Crystal record: Sc3AsS (P21/m)

This crystal was modelled from Sc3AsSe (P21/m) by replacing Se by S.

How was it computed?
Our DFT code relaxed the cell in r2SCAN, with our DFT code's soft PAW datasets, plane waves to 500 eV, Gaussian smearing of 0.1 eV. That geometry also served for the hybrid HSE06 (our DFT code). A copy was also relaxed with PBEsol (Quantum ESPRESSO).

Computing times, on virtual CPUs of a shared AMD EPYC server
Method | k-points | One run
r2SCAN (our DFT code) | 4×8×4 | 68 s on 1 CPU
r2SCAN (VASP) | 4×8×4 | not given
PBEsol (Quantum ESPRESSO) | 4×8×4 | not given
r2SCAN+rVV10 (VASP) | 4×8×4 | not given
HSE06 (our DFT code) | 4×8×4 | 95 s on 4 CPUs
HISS (our DFT code) | 4×8×4 | 79 s on 4 CPUs
One run is the wall time to compute the 10-atom cell from scratch, at fixed geometry with those k-points, plus any analysis of its bands, orbitals and charges, which differs between methods.

The formation energy's elemental references include the S8 molecule. HSE06 tends to make a metal's bands too wide and its moments too large, so a GGA is often nearer to measurement. The density of states is a broadened average over interpolated bands, and can be 20% or more from the value at the Fermi level itself.

Where are the atoms?
The crystal is monoclinic (P21/m). Its primitive cell in fractional coordinates:
a, b, c = 7.308, 3.699, 7.598 Å; α, β, γ = 90°, 96.97°, 90°
Sc 0.1157 0.75 0.3739
Sc 0.8843 0.25 0.6261
Sc 0.5952 0.75 0.3296
Sc 0.4048 0.25 0.6704
Sc 0.8284 0.75 0.978
Sc 0.1716 0.25 0.022
As 0.1442 0.75 0.7483
As 0.8558 0.25 0.2517
S 0.648 0.75 0.667
S 0.352 0.25 0.333

What is known of its stability?
At 0 K, the machine-learned potential PET-MAD-S 1.6 finds no imaginary vibration in a supercell of 20 atoms.

What does the calculation predict?
Formation energy (eV/atom): r2SCAN gives −1.504, PBEsol gives −1.407
Volume per atom (Å³): r2SCAN gives 20.38, PBEsol gives 19.65
Density of states within 0.4 eV of E_F (states/eV per atom): r2SCAN gives 0.61, HSE06 gives 0.44, PBEsol gives 0.71

It has no band gap in r2SCAN, and the states at the Fermi level are mainly Sc d. It has none in HSE06 or HISS either.